Relaxed structures: LaAlO3

In LaAlO3, a fraction x of the La atoms was replaced by Y. Every composition used one cell of 10 atoms with 2 of these sites, and the atoms and the lattice relaxed.

LaYAl2O6 (R32), relaxed in LDA (VASP):
{"group": "R32", "cell": {"a": 5.268, "c": 12.743}, "sites": [["Al", "6c", 0, 0, 0.2499], ["La", "3b", 0, 0, 0.5], ["O", "9d", 0, 0.4299, 0], ["O", "9e", 0, 0.5476, 0.5], ["Y", "3a", 0, 0, 0]]}

YAlO3 (R-3c), relaxed in LDA (VASP):
{"group": "R-3c", "cell": {"a": 5.217, "c": 12.474}, "sites": [["Al", "6b", 0, 0, 0], ["O", "18e", 0, 0.4253, 0.25], ["Y", "6a", 0, 0, 0.25]]}
